Relaxed structures: ZrS2Br2

Sheets with different numbers of (001) layers were taken from layered ZrS2Br2, stacked as in the bulk. Indices refer to the conventional cell of the ordered crystal (P-1). Each sheet stands free in vacuum, and its atoms and in-plane lattice relaxed.

ZrS2Br2 (P-1), relaxed in rVV10:
{"group": "P-1", "cell": {"a": 6.787, "b": 6.977, "c": 7.193, "alpha": 66.38, "beta": 67.73, "gamma": 60.96}, "sites": [["Br", "2i", 0.1872, 0.9836, 0.7498], ["Br", "2i", 0.4064, 0.8362, 0.2509], ["S", "2i", 0.0599, 0.5878, 0.6857], ["S", "2i", 0.2395, 0.4642, 0.121], ["Zr", "2i", 0.138, 0.2192, 0.0022]]}

ZrS2Br2 (P-1), relaxed in r2SCAN+D3(BJ)-ATM:
{"group": "P-1", "cell": {"a": 6.76, "b": 6.919, "c": 7.272, "alpha": 67.06, "beta": 68.02, "gamma": 60.85}, "sites": [["Br", "2i", 0.1806, 0.9834, 0.7559], ["Br", "2i", 0.4086, 0.8426, 0.2439], ["S", "2i", 0.0586, 0.5842, 0.695], ["S", "2i", 0.2365, 0.4663, 0.1181], ["Zr", "2i", 0.1392, 0.2184, 0.0015]]}

A sheet of ZrS2Br2 (P-1), 1 layer, relaxed in r2SCAN+D3(BJ):
10
Lattice="6.7605 -0.0042 0 -3.3765 6.0378 0 0 0 17.0319" pbc="T T F"
S 4.904 3.015 6.531
Br 0.474 0.51 6.907
Br 0.477 5.525 6.907
S 3.263 3.016 7.771
Zr 5.071 1.311 8.516
Zr -1.687 4.722 8.516
S 0.121 3.018 9.261
Br 2.907 0.509 10.125
Br 2.91 5.523 10.125
S -1.52 3.019 10.501

A sheet of ZrS2Br2 (P-1), 1 layer, relaxed in rVV10:
10
Lattice="6.7875 -0.0042 0 -3.39 6.0949 0 0 0 17.0319" pbc="T T F"
S 4.925 3.043 6.505
Br 0.495 0.528 6.888
Br 0.498 5.564 6.888
S 3.259 3.044 7.763
Zr 5.091 1.328 8.516
Zr -1.694 4.763 8.516
S 0.138 3.046 9.269
Br 2.899 0.527 10.144
Br 2.902 5.562 10.144
S -1.527 3.047 10.527

A sheet of ZrS2Br2 (P-1), 1 layer, relaxed in r2SCAN+D3(BJ)-ATM:
10
Lattice="6.7633 -0.0042 0 -3.3779 6.0401 0 0 0 17.0319" pbc="T T F"
S 4.906 3.016 6.531
Br 0.474 0.511 6.908
Br 0.477 5.527 6.908
S 3.265 3.017 7.771
Zr 5.073 1.312 8.516
Zr -1.688 4.724 8.516
S 0.12 3.019 9.261
Br 2.908 0.509 10.124
Br 2.912 5.525 10.124
S -1.521 3.02 10.501

A sheet of ZrS2Br2 (P-1), 2 layers, relaxed in r2SCAN+D3(BJ):
20
Lattice="6.7546 -0.0014 0 -3.3711 6.0366 0 0 0 23.4451" pbc="T T F"
S 4.903 3.016 6.491
Br 0.47 0.505 6.868
Br 0.471 5.515 6.872
S 3.254 3.011 7.719
Zr 5.063 1.309 8.47
Zr -1.695 4.711 8.481
S 0.116 3.012 9.237
Br 2.883 0.521 10.071
Br 2.876 5.504 10.066
S -1.535 2.997 10.464
S 0.876 1.274 12.981
Br 3.213 3.75 13.374
Br -0.151 4.803 13.379
S 5.98 1.259 14.208
Zr 1.033 2.961 14.975
Zr -2.335 5.597 14.964
S 2.842 1.259 15.726
Br -1.129 3.767 16.577
Br 2.254 4.792 16.573
S 1.193 1.255 16.954

A sheet of ZrS2Br2 (P-1), 2 layers, relaxed in rVV10:
20
Lattice="6.7873 -0.0021 0 -3.388 6.096 0 0 0 23.4451" pbc="T T F"
S 4.929 3.056 6.492
Br 0.492 0.53 6.875
Br 0.49 5.568 6.88
S 3.255 3.049 7.739
Zr 5.09 1.336 8.496
Zr -1.704 4.762 8.51
S 0.135 3.052 9.268
Br 2.878 0.551 10.118
Br 2.864 5.55 10.11
S -1.538 3.034 10.519
S 0.875 1.28 12.926
Br 3.247 3.76 13.327
Br -0.127 4.858 13.335
S 5.99 1.259 14.177
Zr 1.035 2.975 14.949
Zr -2.347 5.647 14.935
S 2.87 1.262 15.706
Br -1.154 3.783 16.57
Br 2.247 4.84 16.566
S 1.196 1.255 16.954

A sheet of ZrS2Br2 (P-1), 2 layers, relaxed in r2SCAN+D3(BJ)-ATM:
20
Lattice="6.7627 -0.0014 0 -3.3751 6.0409 0 0 0 23.4451" pbc="T T F"
S 4.907 3.012 6.471
Br 0.468 0.498 6.848
Br 0.469 5.514 6.852
S 3.258 3.008 7.7
Zr 5.067 1.304 8.451
Zr -1.699 4.709 8.46
S 0.111 3.008 9.215
Br 2.881 5.504 10.047
Br 2.886 0.513 10.051
S -1.538 2.995 10.444
S 0.878 1.279 13.002
Br 3.217 3.76 13.394
Br -0.153 4.81 13.398
S 5.991 1.265 14.23
Zr 1.036 2.969 14.994
Zr -2.336 5.607 14.985
S 2.845 1.266 15.745
Br -1.127 3.776 16.597
Br 2.259 4.8 16.593
S 1.196 1.262 16.974

A sheet of ZrS2Br2 (P-1), 4 layers, relaxed in rVV10:
40
Lattice="6.7909 -0.0012 0 -3.389 6.0999 0 0 0 36.2715" pbc="T T F"
S 4.933 3.068 6.528
Br 0.492 0.539 6.913
Br 0.491 5.58 6.917
S 3.258 3.061 7.775
Zr 5.093 1.347 8.532
Zr -1.704 4.773 8.547
S 0.134 3.063 9.306
Br 2.865 5.563 10.144
Br 2.879 0.562 10.151
S -1.541 3.043 10.555
S 0.88 1.297 12.928
Br 3.239 3.767 13.335
Br -0.127 4.869 13.341
S 5.988 1.267 14.166
Zr -2.349 5.663 14.927
Zr 1.023 2.98 14.957
S 2.866 1.274 15.72
Br -1.199 3.773 16.544
Br 2.227 4.874 16.549
S 1.183 1.245 16.958
S 0.219 5.605 19.314
Br -0.825 1.976 19.722
Br 2.601 3.076 19.727
S -1.464 5.575 20.551
Zr 3.751 1.187 21.344
Zr 0.379 3.87 21.314
S 2.204 5.581 22.106
Br 1.529 1.98 22.931
Br 4.954 3.081 22.937
S 0.522 5.552 23.344
S 2.943 3.806 25.717
Br 1.912 0.188 26.12
Br 5.328 1.286 26.128
S 1.268 3.787 26.966
Zr 3.106 2.076 27.725
Zr 3.1 5.502 27.74
S -1.856 3.789 28.497
Br 4.299 0.21 29.359
Br 0.911 1.27 29.354
S 3.26 3.78 29.743

A sheet of ZrS2Br2 (P-1), 4 layers, relaxed in r2SCAN+D3(BJ)-ATM:
40
Lattice="6.7626 0.0001 0 -3.3737 6.0406 0 0 0 36.2715" pbc="T T F"
S 4.908 3.011 6.362
Br 0.468 0.496 6.739
Br 0.47 5.512 6.744
S 3.259 3.007 7.591
Zr 5.067 1.303 8.342
Zr -1.697 4.706 8.352
S 0.112 3.005 9.106
Br 2.887 0.511 9.942
Br 2.883 5.503 9.938
S -1.538 2.992 10.334
S 0.88 1.274 12.889
Br 3.208 3.747 13.284
Br -0.156 4.8 13.286
S 5.985 1.255 14.105
Zr 1.025 2.954 14.886
Zr -2.341 5.598 14.866
S 2.836 1.256 15.647
Br -1.159 3.752 16.466
Br 2.239 4.804 16.468
S 1.177 1.237 16.863
S 0.22 5.547 19.409
Br -0.842 1.98 19.804
Br 2.557 3.032 19.806
S -1.438 5.528 20.624
Zr 3.738 1.186 21.405
Zr 0.373 3.83 21.386
S 2.176 5.529 22.167
Br 1.554 1.984 22.986
Br 4.952 3.037 22.987
S 0.517 5.51 23.383
S 2.935 3.792 25.937
Br 1.885 0.232 26.33
Br 5.278 1.281 26.333
S 1.285 3.779 27.165
Zr 3.095 2.078 27.92
Zr 3.093 5.481 27.93
S -1.861 3.777 28.681
Br 4.304 0.248 29.532
Br 0.927 1.272 29.528
S 3.252 3.773 29.909
